Relaxed structures: SnSi3C4

A uniaxial stress strained SnSi3C4 along [001]. Positive strain is tensile. The atoms and the rest of the lattice relaxed, so that the only stress is the imposed one.

SnSi3C4 (Amm2), +1.5% uniaxial strain along [001], relaxed in PBE (Quantum ESPRESSO):
{"group": "Amm2", "cell": {"a": 3.206, "b": 6.431, "c": 9.269}, "sites": [["C", "2b", 0.5, 0, 0.1457], ["C", "2b", 0.5, 0, 0.6242], ["C", "4d", 0, 0.2319, 0.3657], ["Si", "2a", 0, 0, 0.4973], ["Si", "4e", 0.5, 0.2462, 0.2505], ["Sn", "2a", 0, 0, 0.0004]]}

SnSi3C4 (Amm2), +3% uniaxial strain along [001], relaxed in PBE (Quantum ESPRESSO):
{"group": "Amm2", "cell": {"a": 3.195, "b": 6.407, "c": 9.406}, "sites": [["C", "2b", 0.5, 0, 0.1458], ["C", "2b", 0.5, 0, 0.6237], ["C", "4d", 0, 0.2323, 0.3658], ["Si", "2a", 0, 0, 0.4969], ["Si", "4e", 0.5, 0.2464, 0.2505], ["Sn", "2a", 0, 0, 0.0009]]}

SnSi3C4 (Amm2), +4.5% uniaxial strain along [001], relaxed in PBE (Quantum ESPRESSO):
{"group": "Amm2", "cell": {"a": 3.185, "b": 6.385, "c": 9.543}, "sites": [["C", "2b", 0.5, 0, 0.146], ["C", "2b", 0.5, 0, 0.6232], ["C", "4d", 0, 0.2328, 0.3658], ["Si", "2a", 0, 0, 0.4966], ["Si", "4e", 0.5, 0.2466, 0.2506], ["Sn", "2a", 0, 0, 0.0013]]}

SnSi3C4 (Amm2), +4.5% uniaxial strain along [001], other dimensions held, relaxed in PBE (Quantum ESPRESSO):
{"group": "Amm2", "cell": {"a": 3.219, "b": 6.458, "c": 9.543}, "sites": [["C", "2b", 0.5, 0, 0.1458], ["C", "2b", 0.5, 0, 0.6234], ["C", "4d", 0, 0.2325, 0.3659], ["Si", "2a", 0, 0, 0.4967], ["Si", "4e", 0.5, 0.2459, 0.2506], ["Sn", "2a", 0, 0, 0.0011]]}
